Relaxed structures: RuCo4Si10

Biaxial strain was applied to RuCo4Si10 in the (001) plane. Positive strain is tensile. Indices refer to the conventional cell of the ordered crystal (Immm). On the cubic axes of the simpler crystal in which Co and Ru aren't told apart, (001) is of the type {110}. The atoms and the rest of the lattice relaxed, so that the only stress is the imposed one.

RuCo4Si10 (Immm), -1.5% biaxial strain in the (001) plane, relaxed in PBE:
{"group": "Immm", "cell": {"a": 3.75, "b": 5.419, "c": 19.345}, "sites": [["Co", "4i", 0, 0, 0.1029], ["Co", "4i", 0, 0, 0.2984], ["Ru", "2c", 0, 0, 0.5], ["Si", "4g", 0, 0.2237, 0], ["Si", "8l", 0, 0.2487, 0.2007], ["Si", "8l", 0, 0.2529, 0.3951]]}

RuCo4Si10 (Immm), -0.75% biaxial strain in the (001) plane, relaxed in PBE:
{"group": "Immm", "cell": {"a": 3.778, "b": 5.46, "c": 19.199}, "sites": [["Co", "4i", 0, 0, 0.1032], ["Co", "4i", 0, 0, 0.2987], ["Ru", "2c", 0, 0, 0.5], ["Si", "4g", 0, 0.2248, 0], ["Si", "8l", 0, 0.2511, 0.2008], ["Si", "8l", 0, 0.256, 0.3952]]}

RuCo4Si10 (Immm), +0.75% biaxial strain in the (001) plane, relaxed in PBE:
{"group": "Immm", "cell": {"a": 3.835, "b": 5.543, "c": 18.876}, "sites": [["Co", "4i", 0, 0, 0.1038], ["Co", "4i", 0, 0, 0.2992], ["Ru", "2c", 0, 0, 0.5], ["Si", "4g", 0, 0.2276, 0], ["Si", "8l", 0, 0.2568, 0.201], ["Si", "8l", 0, 0.2624, 0.3955]]}

RuCo4Si10 (Immm), +1.5% biaxial strain in the (001) plane, relaxed in PBE:
{"group": "Immm", "cell": {"a": 3.864, "b": 5.584, "c": 18.686}, "sites": [["Co", "4i", 0, 0, 0.1042], ["Co", "4i", 0, 0, 0.2994], ["Ru", "2c", 0, 0, 0.5], ["Si", "4g", 0, 0.2293, 0], ["Si", "8l", 0, 0.2602, 0.2011], ["Si", "8l", 0, 0.2658, 0.3955]]}

RuCo4Si10 (Immm), +1.5% biaxial strain in the (001) plane, other dimensions held, relaxed in PBE:
{"group": "Immm", "cell": {"a": 3.864, "b": 5.584, "c": 19.048}, "sites": [["Co", "4i", 0, 0, 0.1039], ["Co", "4i", 0, 0, 0.2992], ["Ru", "2c", 0, 0, 0.5], ["Si", "4g", 0, 0.2274, 0], ["Si", "8l", 0, 0.2565, 0.201], ["Si", "8l", 0, 0.262, 0.3955]]}
